Relaxed structures: GaAlO3

A uniaxial stress strained GaAlO3 along [010]. Positive strain is tensile. Indices refer to the conventional cell of the ordered crystal (C2/m). The atoms and the rest of the lattice relaxed, so that the only stress is the imposed one.

GaAlO3 (C2/m), -3% uniaxial strain along [010], relaxed in PBE (VASP):
{"group": "C2/m", "cell": {"a": 12.475, "b": 2.936, "c": 5.762, "beta": 103.04}, "sites": [["Al", "4i", 0.0894, 0, 0.7931], ["Ga", "4i", 0.1557, 0.5, 0.3147], ["O", "4i", 0.009, 0.5, 0.7446], ["O", "4i", 0.1596, 0, 0.0974], ["O", "4i", 0.1719, 0, 0.571]]}

GaAlO3 (C2/m), -1.5% uniaxial strain along [010], relaxed in PBE (VASP):
{"group": "C2/m", "cell": {"a": 12.377, "b": 2.981, "c": 5.763, "beta": 103.19}, "sites": [["Al", "4i", 0.0892, 0, 0.7932], ["Ga", "4i", 0.156, 0.5, 0.3141], ["O", "4i", 0.0098, 0.5, 0.745], ["O", "4i", 0.1591, 0, 0.0986], ["O", "4i", 0.1718, 0, 0.5707]]}

GaAlO3 (C2/m), +1.5% uniaxial strain along [010], relaxed in PBE (VASP):
{"group": "C2/m", "cell": {"a": 12.178, "b": 3.072, "c": 5.767, "beta": 103.47}, "sites": [["Al", "4i", 0.0884, 0, 0.7935], ["Ga", "4i", 0.1564, 0.5, 0.3126], ["O", "4i", 0.0112, 0.5, 0.7457], ["O", "4i", 0.1578, 0, 0.1007], ["O", "4i", 0.1717, 0, 0.5707]]}

GaAlO3 (C2/m), +3% uniaxial strain along [010], relaxed in PBE (VASP):
{"group": "C2/m", "cell": {"a": 12.078, "b": 3.117, "c": 5.77, "beta": 103.61}, "sites": [["Al", "4i", 0.0879, 0, 0.7936], ["Ga", "4i", 0.1566, 0.5, 0.3116], ["O", "4i", 0.0118, 0.5, 0.746], ["O", "4i", 0.157, 0, 0.1015], ["O", "4i", 0.1716, 0, 0.5709]]}

GaAlO3 (C2/m), +3% uniaxial strain along [010], other dimensions held, relaxed in PBE (VASP):
{"group": "C2/m", "cell": {"a": 12.278, "b": 3.117, "c": 5.765, "beta": 103.33}, "sites": [["Al", "4i", 0.087, 0, 0.7929], ["Ga", "4i", 0.1562, 0.5, 0.3126], ["O", "4i", 0.0115, 0.5, 0.7449], ["O", "4i", 0.1553, 0, 0.1012], ["O", "4i", 0.1723, 0, 0.5728]]}
